Relaxed structures: Ag2PdSn

A uniaxial stress strained Ag2PdSn along [100]. Positive strain is tensile. Indices refer to the conventional cell of the ordered crystal (Pm). The atoms and the rest of the lattice relaxed, so that the only stress is the imposed one.

Ag2PdSn (Pm), relaxed in r2SCAN+rVV10 (VASP):
{"group": "Pm", "cell": {"a": 5.137, "b": 4.707, "c": 5.796, "beta": 90.86}, "sites": [["Ag", "1a", 0.1536, 0, 0.7382], ["Ag", "1a", 0.1578, 0, 0.2462], ["Ag", "1b", 0.3298, 0.5, 0.0074], ["Ag", "1b", 0.8473, 0.5, 0.2613], ["Pd", "1a", 0.648, 0, 0.4884], ["Pd", "1b", 0.8308, 0.5, 0.7612], ["Sn", "1a", 0.6769, 0, 0.9817], ["Sn", "1b", 0.3557, 0.5, 0.5156]]}

Ag2PdSn (Pm), relaxed in PBEsol (SIESTA):
{"group": "Pm", "cell": {"a": 5.12, "b": 4.687, "c": 5.764, "beta": 91.08}, "sites": [["Ag", "1a", 0.1533, 0, 0.7389], ["Ag", "1a", 0.1569, 0, 0.2462], ["Ag", "1b", 0.3281, 0.5, 0.0094], ["Ag", "1b", 0.8464, 0.5, 0.2604], ["Pd", "1a", 0.6529, 0, 0.4869], ["Pd", "1b", 0.8348, 0.5, 0.7604], ["Sn", "1a", 0.6726, 0, 0.9819], ["Sn", "1b", 0.355, 0.5, 0.5159]]}

Ag2PdSn (Pm), -0.8% uniaxial strain along [100], relaxed in PBE (VASP):
{"group": "Pm", "cell": {"a": 5.192, "b": 4.773, "c": 5.892, "beta": 90.65}, "sites": [["Ag", "1a", 0.1526, 0, 0.7374], ["Ag", "1a", 0.1588, 0, 0.2469], ["Ag", "1b", 0.3277, 0.5, 0.006], ["Ag", "1b", 0.8476, 0.5, 0.2612], ["Pd", "1a", 0.6495, 0, 0.4894], ["Pd", "1b", 0.8301, 0.5, 0.7615], ["Sn", "1a", 0.6758, 0, 0.9823], ["Sn", "1b", 0.3579, 0.5, 0.5152]]}

Ag2PdSn (Pm), -0.8% uniaxial strain along [100], relaxed in PBEsol (SIESTA):
{"group": "Pm", "cell": {"a": 5.079, "b": 4.695, "c": 5.789, "beta": 90.85}, "sites": [["Ag", "1a", 0.1556, 0, 0.7404], ["Ag", "1a", 0.1581, 0, 0.2476], ["Ag", "1b", 0.3276, 0.5, 0.0088], ["Ag", "1b", 0.8439, 0.5, 0.2583], ["Pd", "1a", 0.6543, 0, 0.4887], ["Pd", "1b", 0.8346, 0.5, 0.7582], ["Sn", "1a", 0.6738, 0, 0.9825], ["Sn", "1b", 0.3522, 0.5, 0.5155]]}

Ag2PdSn (Pm), +0.8% uniaxial strain along [100], relaxed in PBE (VASP):
{"group": "Pm", "cell": {"a": 5.276, "b": 4.751, "c": 5.855, "beta": 91.09}, "sites": [["Ag", "1a", 0.1475, 0, 0.7333], ["Ag", "1a", 0.1592, 0, 0.2434], ["Ag", "1b", 0.3259, 0.5, 0.0035], ["Ag", "1b", 0.8543, 0.5, 0.2671], ["Pd", "1a", 0.648, 0, 0.4873], ["Pd", "1b", 0.8257, 0.5, 0.7678], ["Sn", "1a", 0.6748, 0, 0.9839], ["Sn", "1b", 0.3646, 0.5, 0.5136]]}

Ag2PdSn (Pm), +0.8% uniaxial strain along [100], relaxed in PBEsol (SIESTA):
{"group": "Pm", "cell": {"a": 5.161, "b": 4.677, "c": 5.746, "beta": 91.42}, "sites": [["Ag", "1a", 0.1509, 0, 0.737], ["Ag", "1a", 0.1564, 0, 0.2444], ["Ag", "1b", 0.3283, 0.5, 0.0097], ["Ag", "1b", 0.8488, 0.5, 0.2627], ["Pd", "1a", 0.6516, 0, 0.4855], ["Pd", "1b", 0.8341, 0.5, 0.763], ["Sn", "1a", 0.672, 0, 0.9813], ["Sn", "1b", 0.3578, 0.5, 0.5163]]}

Ag2PdSn (Pm), +1.6% uniaxial strain along [100], relaxed in PBE (VASP):
{"group": "Pm", "cell": {"a": 5.317, "b": 4.739, "c": 5.839, "beta": 91.38}, "sites": [["Ag", "1a", 0.1437, 0, 0.73], ["Ag", "1a", 0.1605, 0, 0.2404], ["Ag", "1b", 0.3235, 0.5, 0.0005], ["Ag", "1b", 0.8596, 0.5, 0.2723], ["Pd", "1a", 0.6476, 0, 0.4865], ["Pd", "1b", 0.8217, 0.5, 0.7729], ["Sn", "1a", 0.6741, 0, 0.9858], ["Sn", "1b", 0.3692, 0.5, 0.5117]]}

Ag2PdSn (Pm), +1.6% uniaxial strain along [100], relaxed in r2SCAN+rVV10 (VASP):
{"group": "Pm", "cell": {"a": 5.22, "b": 4.683, "c": 5.761, "beta": 91.21}, "sites": [["Ag", "1a", 0.1491, 0, 0.735], ["Ag", "1a", 0.158, 0, 0.2435], ["Ag", "1b", 0.3287, 0.5, 0.0053], ["Ag", "1b", 0.8529, 0.5, 0.2661], ["Pd", "1a", 0.6462, 0, 0.4866], ["Pd", "1b", 0.8275, 0.5, 0.7662], ["Sn", "1a", 0.6764, 0, 0.983], ["Sn", "1b", 0.3613, 0.5, 0.5143]]}

Ag2PdSn (Pm), +1.6% uniaxial strain along [100], relaxed in PBEsol (SIESTA):
{"group": "Pm", "cell": {"a": 5.203, "b": 4.665, "c": 5.731, "beta": 91.84}, "sites": [["Ag", "1a", 0.1472, 0, 0.7321], ["Ag", "1a", 0.1568, 0, 0.2401], ["Ag", "1b", 0.328, 0.5, 0.0083], ["Ag", "1b", 0.8533, 0.5, 0.2684], ["Pd", "1a", 0.6502, 0, 0.4847], ["Pd", "1b", 0.8317, 0.5, 0.7685], ["Sn", "1a", 0.6711, 0, 0.9821], ["Sn", "1b", 0.3617, 0.5, 0.5158]]}

Ag2PdSn (Pm), +1.6% uniaxial strain along [100], other dimensions held, relaxed in PBE (VASP):
{"group": "Pm", "cell": {"a": 5.317, "b": 4.762, "c": 5.872, "beta": 90.86}, "sites": [["Ag", "1a", 0.1445, 0, 0.7312], ["Ag", "1a", 0.1609, 0, 0.2422], ["Ag", "1b", 0.3224, 0.5, 0.9999], ["Ag", "1b", 0.859, 0.5, 0.2704], ["Pd", "1a", 0.6479, 0, 0.4873], ["Pd", "1b", 0.8215, 0.5, 0.7713], ["Sn", "1a", 0.6748, 0, 0.986], ["Sn", "1b", 0.369, 0.5, 0.5116]]}

Ag2PdSn (Pm), +1.6% uniaxial strain along [100], other dimensions held, relaxed in PBEsol (SIESTA):
{"group": "Pm", "cell": {"a": 5.202, "b": 4.686, "c": 5.764, "beta": 91.11}, "sites": [["Ag", "1a", 0.1491, 0, 0.7355], ["Ag", "1a", 0.1571, 0, 0.2438], ["Ag", "1b", 0.3264, 0.5, 0.0073], ["Ag", "1b", 0.8513, 0.5, 0.2646], ["Pd", "1a", 0.6513, 0, 0.4859], ["Pd", "1b", 0.8324, 0.5, 0.7651], ["Sn", "1a", 0.6719, 0, 0.9828], ["Sn", "1b", 0.3605, 0.5, 0.515]]}
